Relaxed structures: Hf3ZrC2

The Zr and Hf atoms of Hf3ZrC2 were arranged in different patterns on the sites that they share. All patterns used one cell of 12 atoms with 8 of these sites, and the atoms and the lattice relaxed.

Hf3ZrC2 (R-3m), relaxed in PBEsol (GPAW):
{"group": "R-3m", "cell": {"a": 6.542, "c": 15.716}, "sites": [["C", "3a", 0, 0, 0], ["C", "9e", 0, 0.5, 0], ["Hf", "18h", 0.0015, 0.5008, 0.2547], ["Zr", "6c", 0, 0, 0.2521]]}

Hf3ZrC2 (Pm), relaxed in PBEsol (GPAW):
{"group": "Pm", "cell": {"a": 5.569, "b": 3.271, "c": 5.667, "beta": 109.85}, "sites": [["C", "1a", 0.9989, 0, 0.0011], ["C", "1b", 0.9977, 0.5, 0.4977], ["Hf", "1a", 0.7611, 0, 0.2547], ["Hf", "1b", 0.2366, 0.5, 0.2462], ["Hf", "1b", 0.765, 0.5, 0.7539], ["Zr", "1a", 0.2408, 0, 0.7464]]}

Hf3ZrC2 (C2/m), relaxed in PBEsol (GPAW):
{"group": "C2/m", "cell": {"a": 11.158, "b": 6.539, "c": 6.444, "beta": 124.27}, "sites": [["C", "4h", 0, 0.2478, 0.5], ["C", "4i", 0.2488, 0, 0.9989], ["Hf", "4i", 0.0038, 0, 0.7471], ["Hf", "8j", 0.2442, 0.2503, 0.7527], ["Zr", "4i", 0.0033, 0.5, 0.7468]]}
